Tetragonal Ta2NbC3 from first principles

The starting structure is that of TaC (Fm-3m), with 1/3 of the Ta replaced by Nb in one ordered arrangement.

PBEsol: plane-wave DFT (VASP), gave the structure
SevenNet-0: machine-learned potential, relaxed for itself

Computing times, on virtual CPUs of a shared server
Method | k-points | One run
PBEsol (VASP) | 12×12×12 | 2.9 min on 1 CPU
SevenNet-0 | n/a | under 1 s on 1 CPU
One run is the wall time to compute the 6-atom cell from scratch, at fixed geometry with those k-points, plus any analysis of its bands, orbitals and charges, which differs between methods.

The density of states is a broadened average over interpolated bands, and can be 20% or more from the value at the Fermi level itself. The formation energy's elemental references include diamond-cubic C.

Formation energy (eV/atom): PBEsol gives −0.665, SevenNet-0 gives −0.607
Volume per atom (Å³): PBEsol gives 10.98, SevenNet-0 gives 11.32
Bulk modulus (GPa): SevenNet-0 gives 308
Density of states at E_F (states/eV per atom): PBEsol gives 0.28

It has no band gap in PBEsol, and the states at the Fermi level are mainly Ta d, Nb d and C p.

At 0 K, SevenNet-0 finds no imaginary vibration in a supercell of 24 atoms.

data_Ta2NbC3
_symmetry_space_group_name_H-M 'I4/mmm'
_symmetry_Int_Tables_number 139
_cell_length_a 3.142
_cell_length_b 3.142
_cell_length_c 13.347
_cell_angle_alpha 90
_cell_angle_beta 90
_cell_angle_gamma 90
loop_
_atom_site_label
_atom_site_fract_x
_atom_site_fract_y
_atom_site_fract_z
C1 0 0 0.1682
C2 0 0 0.5
Nb1 0 0 0
Ta1 0 0 0.336